Relaxed structures: Fe3Co3PtNi5

A uniaxial stress strained Fe3Co3PtNi5 along [001]. Positive strain is tensile. Indices refer to the conventional cell of the ordered crystal (Pm). The atoms and the rest of the lattice relaxed, so that the only stress is the imposed one.

Fe3Co3PtNi5 (Pm), -2.4% uniaxial strain along [001], spin-polarized, relaxed in PBEsol (VASP):
{"group": "Pm", "cell": {"a": 4.99, "b": 3.564, "c": 7.702, "beta": 106.46}, "sites": [["Co", "1a", 0.509, 0, 0.0071], ["Co", "1b", 0.5022, 0.5, 0.498], ["Co", "1b", 0.8307, 0.5, 0.1692], ["Fe", "1a", 0.3453, 0, 0.6581], ["Fe", "1a", 0.6639, 0, 0.3308], ["Fe", "1a", 0.9879, 0, 0.0096], ["Ni", "1a", 0.1652, 0, 0.3342], ["Ni", "1a", 0.8279, 0, 0.659], ["Ni", "1b", 0.3323, 0.5, 0.1742], ["Ni", "1b", 0.6686, 0.5, 0.8324], ["Ni", "1b", 0.9982, 0.5, 0.4932], ["Pt", "1b", 0.1688, 0.5, 0.8342]]}

Fe3Co3PtNi5 (Pm), -1.2% uniaxial strain along [001], spin-polarized, relaxed in PBEsol (VASP):
{"group": "Pm", "cell": {"a": 5.001, "b": 3.538, "c": 7.797, "beta": 107.21}, "sites": [["Co", "1a", 0.5114, 0, 0.0081], ["Co", "1b", 0.501, 0.5, 0.4976], ["Co", "1b", 0.831, 0.5, 0.1693], ["Fe", "1a", 0.3442, 0, 0.6579], ["Fe", "1a", 0.6638, 0, 0.331], ["Fe", "1a", 0.9894, 0, 0.0096], ["Ni", "1a", 0.165, 0, 0.3341], ["Ni", "1a", 0.8262, 0, 0.6584], ["Ni", "1b", 0.3323, 0.5, 0.1739], ["Ni", "1b", 0.669, 0.5, 0.8323], ["Ni", "1b", 0.9977, 0.5, 0.4936], ["Pt", "1b", 0.1691, 0.5, 0.8343]]}

Fe3Co3PtNi5 (Pm), +1.2% uniaxial strain along [001], spin-polarized, relaxed in PBEsol (VASP):
{"group": "Pm", "cell": {"a": 5.022, "b": 3.489, "c": 7.982, "beta": 108.29}, "sites": [["Co", "1a", 0.505, 0, 0.99], ["Co", "1b", 0.0024, 0.5, 0.5031], ["Co", "1b", 0.6621, 0.5, 0.8305], ["Fe", "1a", 0.3324, 0, 0.6687], ["Fe", "1a", 0.6852, 0, 0.3427], ["Fe", "1a", 0.9816, 0, 0.9901], ["Ni", "1a", 0.1664, 0, 0.343], ["Ni", "1a", 0.8308, 0, 0.666], ["Ni", "1b", 0.159, 0.5, 0.8269], ["Ni", "1b", 0.5029, 0.5, 0.5057], ["Ni", "1b", 0.8372, 0.5, 0.1678], ["Pt", "1b", 0.3351, 0.5, 0.1656]]}

Fe3Co3PtNi5 (Pm), +2.4% uniaxial strain along [001], spin-polarized, relaxed in PBEsol (VASP):
{"group": "Pm", "cell": {"a": 5.031, "b": 3.465, "c": 8.024, "beta": 107.59}, "sites": [["Co", "1a", 0.5055, 0, 0.989], ["Co", "1b", 0.0021, 0.5, 0.5036], ["Co", "1b", 0.6622, 0.5, 0.8303], ["Fe", "1a", 0.3323, 0, 0.6686], ["Fe", "1a", 0.6848, 0, 0.3431], ["Fe", "1a", 0.9821, 0, 0.9899], ["Ni", "1a", 0.166, 0, 0.3437], ["Ni", "1a", 0.8308, 0, 0.666], ["Ni", "1b", 0.1592, 0.5, 0.8272], ["Ni", "1b", 0.5025, 0.5, 0.5053], ["Ni", "1b", 0.8373, 0.5, 0.1679], ["Pt", "1b", 0.3351, 0.5, 0.1655]]}

Fe3Co3PtNi5 (Pm), +2.4% uniaxial strain along [001], other dimensions held, spin-polarized, relaxed in PBEsol (VASP):
{"group": "Pm", "cell": {"a": 5.023, "b": 3.513, "c": 8.07, "beta": 108.01}, "sites": [["Co", "1a", 0.5045, 0, 0.9894], ["Co", "1b", 0.0025, 0.5, 0.5034], ["Co", "1b", 0.6619, 0.5, 0.8303], ["Fe", "1a", 0.3325, 0, 0.6688], ["Fe", "1a", 0.6849, 0, 0.343], ["Fe", "1a", 0.9819, 0, 0.9898], ["Ni", "1a", 0.167, 0, 0.3434], ["Ni", "1a", 0.8307, 0, 0.6659], ["Ni", "1b", 0.1589, 0.5, 0.8271], ["Ni", "1b", 0.5028, 0.5, 0.5055], ["Ni", "1b", 0.8373, 0.5, 0.1679], ["Pt", "1b", 0.335, 0.5, 0.1654]]}
